Relaxed structures: Cd4Se3Te

One point defect at a time was put into Cd4Se3Te: Se vacancy (site 3 of 3); H interstitial. The perfect cell has 32 atoms. Its lattice was held, and the atoms relaxed.

Cd4Se3Te (Pm), relaxed in r2SCAN:
{"group": "Pm", "cell": {"a": 7.206, "b": 4.416, "c": 7.639, "beta": 90.02}, "sites": [["Cd", "1a", 0.0211, 0, 0.8344], ["Cd", "1a", 0.4912, 0, 0.1799], ["Cd", "1b", 0.4922, 0.5, 0.6527], ["Cd", "1b", 0.9947, 0.5, 0.3329], ["Se", "1a", 0.1213, 0, 0.1725], ["Se", "1b", 0.124, 0.5, 0.6618], ["Se", "1b", 0.6235, 0.5, 0.3302], ["Te", "1a", 0.6286, 0, 0.8357]]}

Cd4Se3Te (Pm), relaxed in PBEsol:
{"group": "Pm", "cell": {"a": 7.143, "b": 4.376, "c": 7.567, "beta": 90.02}, "sites": [["Cd", "1a", 0.0208, 0, 0.8344], ["Cd", "1a", 0.4909, 0, 0.1798], ["Cd", "1b", 0.4925, 0.5, 0.6527], ["Cd", "1b", 0.9948, 0.5, 0.333], ["Se", "1a", 0.1211, 0, 0.1725], ["Se", "1b", 0.1242, 0.5, 0.662], ["Se", "1b", 0.6236, 0.5, 0.3299], ["Te", "1a", 0.6287, 0, 0.8358]]}

Cd4Se3Te (Pm), relaxed in r2SCAN+D3(BJ):
{"group": "Pm", "cell": {"a": 7.169, "b": 4.39, "c": 7.593, "beta": 90.02}, "sites": [["Cd", "1a", 0.0216, 0, 0.8345], ["Cd", "1a", 0.4907, 0, 0.18], ["Cd", "1b", 0.4922, 0.5, 0.6526], ["Cd", "1b", 0.9944, 0.5, 0.3328], ["Se", "1a", 0.1211, 0, 0.1727], ["Se", "1b", 0.124, 0.5, 0.6617], ["Se", "1b", 0.6235, 0.5, 0.3299], ["Te", "1a", 0.629, 0, 0.8358]]}

A neutral Se vacancy (site 3 of 3) in Cd4Se3Te (Pm), 32-atom cell, relaxed in r2SCAN:
31
Lattice="-7.2049 0 7.6375 7.2078 0 7.6404 -7.2063 8.8318 -0.0014" pbc="T T T"
Cd -7.079 8.398 1.03
Te -2.608 4.383 1.289
Se -6.266 6.489 2.596
Cd -3.567 6.642 2.641
Cd -3.615 2.208 2.798
Cd 0.377 2.208 4.586
Se -2.418 2.208 5.118
Cd -7.21 6.647 5.119
Se -9.892 6.614 5.154
Se -2.686 6.634 5.155
Se 0.847 0.032 6.34
Cd 3.514 0.017 6.307
Cd -3.483 0.05 6.316
Se -6.219 4.384 6.25
Cd -3.483 4.366 6.316
Se 0.847 4.384 6.34
Cd -7.077 4.85 8.669
Te 4.6 0.033 8.929
Cd 0.003 0.108 8.897
Cd 0.003 4.308 8.897
Te -2.857 0.208 9.055
Te -2.857 4.208 9.055
Se -6.265 6.759 10.235
Se 0.945 2.208 10.267
Cd -3.565 6.606 10.28
Cd -4.561 2.208 10.529
Se -2.792 2.208 12.718
Cd -0.15 2.208 12.731
Cd -7.209 6.601 12.758
Se 0.989 0.031 13.891
Cd -3.69 4.399 13.944

A neutral Se vacancy (site 3 of 3) in Cd4Se3Te (Pm), 32-atom cell, relaxed in PBEsol:
31
Lattice="-7.1413 0 7.566 7.1443 0 7.5688 -7.1428 8.7511 -0.0014" pbc="T T T"
Cd -7.002 8.355 1.047
Te -2.586 4.339 1.27
Se -6.203 6.428 2.576
Cd -3.527 6.584 2.604
Cd -3.583 2.188 2.768
Cd 0.359 2.188 4.564
Se -2.392 2.188 5.071
Se -9.804 6.551 5.101
Cd -7.144 6.578 5.078
Se -2.661 6.576 5.103
Cd 3.485 0.021 6.242
Se -6.161 4.338 6.197
Cd -3.452 0.045 6.257
Se 0.837 0.038 6.275
Cd -3.452 4.33 6.257
Se 0.837 4.338 6.275
Cd -7.001 4.772 8.615
Te 4.559 0.037 8.839
Cd 0.002 0.101 8.815
Cd 0.002 4.274 8.815
Te -2.836 0.226 8.973
Te -2.836 4.149 8.973
Se -6.202 6.699 10.143
Se 0.933 2.188 10.171
Cd -3.525 6.542 10.172
Cd -4.55 2.188 10.408
Se -2.782 2.188 12.568
Cd -0.155 2.188 12.614
Cd -7.143 6.549 12.646
Se 0.983 0.038 13.766
Cd -3.656 4.354 13.808

A neutral Se vacancy (site 3 of 3) in Cd4Se3Te (Pm), 32-atom cell, relaxed in r2SCAN+D3(BJ):
31
Lattice="-7.1672 0 7.5915 7.1703 0 7.5944 -7.1688 8.7805 -0.0015" pbc="T T T"
Cd -6.98 8.46 1.108
Te -2.571 4.344 1.278
Se -6.232 6.453 2.586
Cd -3.544 6.587 2.623
Cd -3.618 2.195 2.77
Cd 0.34 2.195 4.53
Se -2.407 2.195 5.077
Se -9.834 6.571 5.125
Cd -7.162 6.591 5.109
Se -2.666 6.6 5.126
Se -6.191 4.337 6.237
Cd -3.472 0.048 6.267
Se 0.842 0.046 6.284
Cd 3.501 0.025 6.268
Cd -3.472 4.343 6.267
Se 0.842 4.344 6.284
Cd -6.979 4.711 8.701
Cd -0.002 0.098 8.831
Cd -0.002 4.292 8.831
Te 4.6 0.046 8.873
Te -2.851 0.203 8.996
Te -2.851 4.187 8.996
Se 0.922 2.195 10.198
Cd -3.543 6.584 10.216
Se -6.23 6.718 10.179
Cd -4.576 2.195 10.4
Se -2.809 2.195 12.594
Cd -0.172 2.195 12.648
Cd -7.161 6.58 12.701
Se 0.979 0.053 13.832
Cd -3.666 4.365 13.859

A neutral H interstitial in Cd4Se3Te (Pm), 32-atom cell, relaxed in r2SCAN:
33
Lattice="-7.2049 0 7.6375 7.2078 0 7.6404 -7.2063 8.8318 -0.0014" pbc="T T T"
Cd 0.179 0.01 1.271
Te -2.608 4.429 1.266
Se -6.347 6.624 2.592
Cd -3.703 6.624 2.634
Cd -3.63 2.264 2.693
Se -2.671 2.219 5.132
Cd -0.012 2.215 5.096
Cd -7.22 6.624 5.139
Se -2.636 6.624 5.069
Se -9.91 6.624 5.211
Cd -3.64 4.455 6.194
Cd -3.64 8.793 6.194
Se 0.921 0.007 6.278
Cd -3.647 0.055 6.298
Se -6.285 4.41 6.276
Se 0.914 4.381 6.352
Cd 0.239 0.154 8.816
Cd -6.967 4.262 8.815
Te 4.531 0.078 8.854
Te -2.675 4.337 8.852
Cd 0.181 4.406 8.91
Te -9.813 8.818 8.903
H -7.899 6.624 10.135
Se -6.265 2.173 10.247
Se 0.941 2.243 10.249
Se -6.428 6.624 10.201
Cd -3.629 2.152 10.332
Cd -2.96 6.623 10.302
Cd -0.01 2.201 12.734
Se -2.67 2.197 12.771
Cd -7.159 6.624 12.904
Cd -3.645 4.362 13.938
Se 0.915 0.035 13.991

A neutral H interstitial in Cd4Se3Te (Pm), 32-atom cell, relaxed in PBEsol:
33
Lattice="-7.1413 0 7.566 7.1443 0 7.5688 -7.1428 8.7511 -0.0014" pbc="T T T"
Cd 0.172 0.001 1.263
Te -2.571 4.386 1.252
Se -6.271 6.564 2.569
Cd -3.648 6.562 2.608
Cd -3.594 2.248 2.67
Se -2.607 6.563 5.026
Se -2.645 2.199 5.089
Cd -0.008 2.197 5.05
Cd -7.162 6.564 5.082
Se -9.826 6.563 5.167
Cd -3.608 4.415 6.14
Cd -3.608 8.712 6.14
Se 0.912 0.005 6.216
Cd -3.616 0.054 6.244
Se -6.23 4.372 6.214
Se 0.904 4.344 6.295
Cd 0.25 0.151 8.737
Cd -6.892 4.225 8.736
Te 4.49 0.082 8.771
Te -2.652 4.291 8.77
Cd 0.174 4.374 8.83
Te -9.713 8.739 8.817
H -7.884 6.563 10.008
Se -6.393 6.564 10.102
Se -6.208 2.147 10.152
Cd -3.593 2.126 10.238
Se 0.935 2.228 10.154
Cd -2.964 6.562 10.204
Cd -0.007 2.179 12.617
Se -2.643 2.176 12.657
Cd -7.09 6.564 12.767
Cd -3.615 4.322 13.811
Se 0.905 0.033 13.863

A neutral H interstitial in Cd4Se3Te (Pm), 32-atom cell, relaxed in r2SCAN+D3(BJ):
33
Lattice="-7.1672 0 7.5915 7.1703 0 7.5944 -7.1688 8.7805 -0.0015" pbc="T T T"
Cd 0.156 0.006 1.268
Te -2.57 4.41 1.261
Se -6.318 6.585 2.576
Cd -3.688 6.585 2.614
Cd -3.61 2.264 2.675
Se -2.601 6.585 5.028
Se -2.657 2.205 5.103
Cd -0.014 2.2 5.066
Cd -7.211 6.585 5.1
Se -9.884 6.585 5.183
Cd -3.621 4.437 6.142
Cd -3.621 8.734 6.142
Se -6.253 4.393 6.228
Se -6.253 8.778 6.228
Cd -3.631 0.06 6.275
Se 0.907 4.348 6.322
Cd 0.269 0.149 8.762
Te 4.487 0.078 8.796
Cd -6.899 4.241 8.761
Te -2.682 4.312 8.795
Cd 0.158 4.384 8.861
Te -9.737 8.761 8.853
H -7.828 6.585 10.076
Se -6.357 6.585 10.144
Se -6.233 2.153 10.187
Se 0.936 2.237 10.189
Cd -3.003 6.585 10.24
Cd -3.609 2.127 10.268
Se -2.656 2.186 12.696
Cd -0.012 2.191 12.659
Cd -7.099 6.585 12.827
Se 0.908 0.042 13.915
Cd -3.629 4.331 13.868
